Tetragonal Dy7Fe4Sn13 from first principles

The starting structure is that of Ca7Ni4Sn13 (P4/m), with Ca replaced by Dy, and Ni replaced by Fe.

VASP relaxed the atoms and the lattice in PBE, with PBE PAW potentials (Fe_pv, Sn_d, Dy_3), a 520 eV cutoff, Gaussian smearing of 0.1 eV and 3×3×6 k-points along the computed cell's own vectors. The spins are collinear and spin–orbit coupling is left out, so no moment has an orbital part. An atom's moment is the part within a sphere round it, so the atoms' moments needn't add up to the cell's. In a test, such moments on V to Ni lay typically 0.2 to 0.4 μB from measured ordered moments. In a test, a search of spin orders like the one below ended with antiparallel spins for three in four known antiferromagnets, and with parallel ones for seven in eight ferromagnets.

Computing times, on virtual CPUs of a shared server
Method | k-points | Work | Runs | Total CPU time
PBE (VASP) | 3×3×6 | 1 cell of 24 atoms, relaxed | 4 | 13 h
A total includes any relaxation, mostly from another method's geometry, and further runs for band edges, spin states, other properties or references, whose cells and meshes can differ.

The 4f electrons of Dy are frozen in the core, as in Dy³⁺, so no computed moment includes theirs. By Hund's rules the free ion has 10 μB, from spin and orbit together, and a crystal's field can lower that. The PBE formation energy is against the pure elements, each relaxed by the same method, and has no fitted corrections. In a test on known compounds, such values lay typically 0.05 eV per atom from measured enthalpies, and over 0.18 in one case of ten. It doesn't show whether the crystal is stable against other compounds.

The crystal is tetragonal, P4/m (No. 83), with a = 11.230 Å, c = 4.489 Å. These and the sites are of the conventional cell, and the computed one has 24 atoms.

Element | Site | Position | Spin moment in PBE, without the 4f electrons of Dy (μB)
Fe | 4k | 0.2233, 0.3761, 1/2 | 1.46
Sn | 4k | 0.0190, 0.2831, 1/2 | −0.01
Sn | 4k | 0.3917, 0.2137, 1/2 | −0.03
Sn | 4j | 0.3079, 0.4221, 0 | −0.03
Sn | 1b | 0, 0, 1/2 | 0.00
Dy | 4j | 0.1765, 0.1680, 0 | −0.01
Dy | 1d | 1/2, 1/2, 1/2 | −0.10
Dy | 2e | 0, 1/2, 0 | −0.05

Property | Method and value
Net spin moment of the 24-atom cell, without the 4f electrons of Dy | PBE gives 5.41 μB
Formation energy | PBE gives −0.423 eV/atom
Volume | PBE gives 23.59 Å³ per atom

In PBE the state given has parallel spins, and no gap or one of under 0.1 eV. Its spins started with sizes of 3 μB on Fe. The crystal was first relaxed from a start with parallel spins, and two other patterns of signs were then tried at that geometry. The first state is the one given. The nearest other had antiparallel spins that cancel, and lay 30 meV per atom of Fe above it. An order that wasn't tried may lie lower. The relaxation kept the symmetry of the atoms and their starting spins. Any distortions of under 0.02 Å were then averaged out.